Computed properties of Ti3Rh2Pt (P4/mmm)

Ti3Rh2Pt was modelled from Sc3Rh2Pt (P4/mmm) by replacing Sc by Ti.

Method
The geometry is from r2SCAN (our DFT code, 500 eV cutoff) under symmetry constraints. Values from PBEsol (our DFT code) follow a separate relaxation.

Computing times, on virtual CPUs of a shared AMD EPYC server
Method | k-points | One run
r2SCAN (our DFT code) | 11×11×4 | 41 s on 1 CPU
PBEsol (our DFT code) | 11×11×4 | 27 s on 1 CPU
SCAN (GPAW) | 11×11×4 | not given
HSE06 (our DFT code) | 9×9×3 | 60 s on 2 CPUs
One run is the wall time to compute the 6-atom cell from scratch, at fixed geometry with those k-points, plus any analysis of its bands, orbitals and charges, which differs between methods.

The cell's proportions changed by 23% as it relaxed. The plasma energy is the unscreened one, from the bands' slopes on the Fermi surface, which was sampled on a fine grid of its own, and not on the k-mesh. It is not the plasmon's energy, which is shifted by transitions between bands. Among metals that have been measured, Drude fits to optical data mostly come within 10% of such values for simple and noble metals. They are up to about 40% lower for transition metals and their compounds, and lower still for strongly correlated ones. The mean over directions is a root mean square. Spin-orbit coupling can matter with Pt: in tests on metals with 5d elements, it lowered the plasma energy by 5% typically and 17% at most. The product ρλ of resistivity and mean free path follows from the Fermi surface alone, which was sampled on a fine grid of its own, and not on the k-mesh. It assumes one mean free path λ for all electrons, and gives neither ρ nor λ by itself. The smaller it is, the less resistivity a thin film's or wire's surfaces add. As a guide to real films it is rough: among metals that have been measured, fits to resistivity against thickness match it for some, and are larger for most, at times tenfold. The mean over directions is a harmonic one. Spin-orbit coupling can matter with Pt: in tests on W and Pt, it raised ρλ by 10 to 25%.

Structure
The crystal is tetragonal (P4/mmm). Its primitive cell in fractional coordinates:
a, b, c = 2.901, 2.901, 10.653 Å; α, β, γ = 90°, 90°, 90°
Ti 0 0 0
Ti 0 0 0.3234
Ti 0 0 0.6766
Rh 0.5 0.5 0.1562
Rh 0.5 0.5 0.8438
Pt 0.5 0.5 0.5

Stability
At 0 K, PBEsol finds an imaginary vibration in a supercell of 300 atoms, which may only come from too few k-points, though SOGGA11 in the program VASP finds no imaginary vibration at the zone centre.

Properties
Property | r2SCAN | PBEsol
Formation energy (eV/atom) | −0.842 | −0.796
Volume per atom (Å³) | 14.95 | 14.64
Drude plasma energy (mean over directions), in eV | 4.85 | 5.02
Resistivity times mean free path, ρλ (mean over directions), in 10⁻¹⁶ Ω m² | 7.45 | 7.28

It has no band gap in r2SCAN, and the states at the Fermi level are mainly Ti d. It has none in HSE06 either.